Orthorhombic W2AlGe3 from first principles

W2AlGe3 was derived from WGe2 (I4/mmm) by replacing 25% of the Ge by Al in an ordered pattern.

How was it computed?
The geometry is from r2SCAN (our DFT code, 500 eV cutoff) under symmetry constraints. Single-point runs followed with RPA@r2SCAN (VASP). Values from PBEsol (our DFT code) follow a separate relaxation.

Computing times, on virtual CPUs of a shared AMD EPYC server
Method | k-points | One run
r2SCAN (our DFT code) | 10×8×10 | 83 s on 1 CPU
r2SCAN (GPAW) | 10×8×10 | not given
PBEsol (our DFT code) | 10×8×10 | 42 s on 1 CPU
TM (VASP) | 10×8×10 | not given
r2SCAN+SOC (our DFT code) | 10×8×10 | 1.9 min on 2 CPUs
HSE06 (our DFT code) | 8×7×8 | 63 s on 4 CPUs
RPA@r2SCAN (VASP) | n/a | not given
One run is the wall time to compute the 6-atom cell from scratch, at fixed geometry with those k-points, plus any analysis of its bands, orbitals and charges, which differs between methods. The RPA's time for a cell covers about twenty starts of its program, on the primitive cell and several k-meshes, which count as one run.

The RPA's numerical error is about 5 meV per atom in a crystal with a clear gap and 15 in one without, or at times three times that, so it doesn't resolve smaller differences. The density of states is a broadened average over interpolated bands, and can be 20% or more from the value at the Fermi level itself.

Where are the atoms?
The crystal is orthorhombic (Amm2). Its primitive cell in JSON:
{"lattice_angstrom": [[3.3009, 3.3009, 0.0], [3.3009, -3.3009, 0.0], [-1.6504, -1.6504, -4.1294]], "species": ["Al", "Ge", "Ge", "Ge", "W", "W"], "fractional": [[0.1681, 0.5, 0.3362], [0.6621, 0.0, 0.3243], [0.3326, 0.0, 0.6651], [0.8422, 0.5, 0.6843], [0.9973, 0.0, 0.9947], [0.4977, 0.5, 0.9954]]}

What is known of its stability?
At 0 K, PBEsol finds no imaginary vibration at the zone centre. In r2SCAN it is unstable against its elements. In RPA@r2SCAN (VASP), at the r2SCAN geometry, this crystal's energy of mixing from WGe2 and WAl2 in the I4/mmm structure is −72.3 meV/atom. Between two structures, the frozen 4f shell of W can add up to 5 meV per atom for each 1% by which their volumes differ.

What does the calculation predict?
Method | Formation energy (eV/atom) | Volume per atom (Å³) | Bulk modulus (GPa) | Density of states within 0.4 eV of E_F (states/eV per atom)
r2SCAN | 0.031 | 15.00 | n/a | 0.31
PBEsol | −0.085 | 14.87 | 189 | 0.33
RPA@r2SCAN | −0.019 | n/a | n/a | n/a

It has no band gap in r2SCAN, and the states at the Fermi level are mainly W d. It has none in HSE06 either.